Crystal record: Nb4ZnAg2Al6Si3 (Pmm2)

This crystal was built from Nb4Zn3Ga6Si3 (Pmm2; itself made from Nb2Ga3Al3 by substitution) by replacing Ga by Al, then replacing 66.7% of the Zn by Ag in an ordered pattern.

The geometry is from PBEsol (GPAW, 500 eV cutoff) under symmetry constraints. Values from the machine-learned potential PET-OMat-S follow a separate relaxation.

Computing times, on virtual CPUs of a shared server
Method | k-points | One run
PBEsol (GPAW) | 9×4×4 | 2.1 min on 8 CPUs
PET-OMat-S | n/a | under 1 s on 1 CPU
One run is the wall time to compute the 16-atom cell from scratch, at fixed geometry with those k-points, plus any analysis of its bands, orbitals and charges, which differs between methods.

The density of states is a broadened average over interpolated bands, and can be 20% or more from the value at the Fermi level itself.

The crystal is orthorhombic (Pmm2). Its primitive cell in fractional coordinates:
a, b, c = 3.71, 7.454, 8.967 Å; α, β, γ = 90°, 90°, 90°
Si 0 0.2484 0.7751
Si 0.5 0.5 0.2382
Si 0 0.7516 0.7751
Zn 0.5 0 0.2374
Ag 0.5 0.2501 0.9969
Ag 0.5 0.7499 0.9969
Al 0 0 0.4891
Al 0 0 0.0121
Al 0.5 0.2494 0.4952
Al 0 0.5 0.5009
Al 0 0.5 0.999
Al 0.5 0.7506 0.4952
Nb 0 0.2641 0.259
Nb 0.5 0 0.7343
Nb 0 0.7359 0.259
Nb 0.5 0.5 0.7364

At 0 K, PET-OMat-S finds no imaginary vibration in a supercell of 32 atoms.

Property | Method and value
Formation energy (eV/atom) | PBEsol gives −0.322, PET-OMat-S gives −0.275
Volume per atom (Å³) | PBEsol gives 15.50, PET-OMat-S gives 15.97
Bulk modulus (GPa) | PET-OMat-S gives 128
Density of states within 0.4 eV of E_F (states/eV per atom) | PBEsol gives 0.34

It has no band gap in PBEsol, and the states at the Fermi level are mainly Nb d.